Relaxed structures: Ta4Nb3V

In Ta4Nb3V, every V atom was replaced by Ti or W. Each began in the structure of Ta4Nb3V, and the atoms and the lattice relaxed within its symmetry.

Ta4Nb3V (P4/mmm), relaxed in vdW-DF3-opt2 (Quantum ESPRESSO):
{"group": "P4/mmm", "cell": {"a": 3.254, "c": 13.013}, "sites": [["Nb", "1c", 0.5, 0.5, 0], ["Nb", "2h", 0.5, 0.5, 0.2558], ["Ta", "2g", 0, 0, 0.1283], ["Ta", "2g", 0, 0, 0.3841], ["V", "1d", 0.5, 0.5, 0.5]]}

Ta4Nb3Ti (P4/mmm), relaxed in PBEsol (our DFT code):
{"group": "P4/mmm", "cell": {"a": 3.272, "c": 13.036}, "sites": [["Nb", "1c", 0.5, 0.5, 0], ["Nb", "2h", 0.5, 0.5, 0.2526], ["Ta", "2g", 0, 0, 0.1262], ["Ta", "2g", 0, 0, 0.3754], ["Ti", "1d", 0.5, 0.5, 0.5]]}

Ta4Nb3Ti (P4/mmm), relaxed in vdW-DF3-opt2 (Quantum ESPRESSO):
{"group": "P4/mmm", "cell": {"a": 3.284, "c": 13.077}, "sites": [["Nb", "1c", 0.5, 0.5, 0], ["Nb", "2h", 0.5, 0.5, 0.2528], ["Ta", "2g", 0, 0, 0.1263], ["Ta", "2g", 0, 0, 0.3756], ["Ti", "1d", 0.5, 0.5, 0.5]]}

Ta4Nb3W (P4/mmm), relaxed in vdW-DF3-opt2 (Quantum ESPRESSO):
{"group": "P4/mmm", "cell": {"a": 3.263, "c": 13.135}, "sites": [["Nb", "1c", 0.5, 0.5, 0], ["Nb", "2h", 0.5, 0.5, 0.2517], ["Ta", "2g", 0, 0, 0.1264], ["Ta", "2g", 0, 0, 0.3799], ["W", "1d", 0.5, 0.5, 0.5]]}
